TiVS2Se2 (P2/m)

TiVS2Se2 was built from TiPtS2Se2 (P2/m; itself made from PtSe2 by substitution) by replacing Pt by V.

Method
The geometry is from PBE+D3(BJ) (VASP, 500 eV cutoff) under symmetry constraints. Single-point runs followed with PBEsol (GPAW).

Computing times, on virtual CPUs of a shared server
Method | k-points | One run
PBE+D3(BJ) (VASP) | 6×10×6 | not given
PBEsol (GPAW) | 6×10×6 | 8.6 min on 2 CPUs
One run is the wall time to compute the 6-atom cell from scratch, at fixed geometry with those k-points, plus any analysis of its bands, orbitals and charges, which differs between methods.

The density of states is a broadened average over interpolated bands, and can be 20% or more from the value at the Fermi level itself. The formation energy's elemental references include the S8 molecule. Bulk TiVS2Se2 was computed with parallel spins. At its relaxed geometry under PBE+D3(BJ), the lower of two antiparallel starts ends within 15 meV per magnetic atom, so the true order is left open.

Structure
data_TiVS2Se2
_symmetry_space_group_name_H-M 'P2/m'
_symmetry_Int_Tables_number 10
_cell_length_a 5.741
_cell_length_b 3.31
_cell_length_c 5.757
_cell_angle_alpha 90
_cell_angle_beta 91.26
_cell_angle_gamma 90
loop_
_atom_site_label
_atom_site_fract_x
_atom_site_fract_y
_atom_site_fract_z
S1 0.6773 0 0.2474
Ti1 0.5 0.5 0
Se1 0.1674 0.5 0.2781
V1 0 0 0

Properties
Method | Formation energy (eV/atom) | Spin moment per atom (μB) | Volume per atom (Å³) | Density of states at E_F (states/eV per atom)
PBE+D3(BJ) | −1.039 | 0.09 | 18.23 | 0.57
PBEsol | n/a | 0.00 | n/a | 0.61

It has no band gap in PBE+D3(BJ).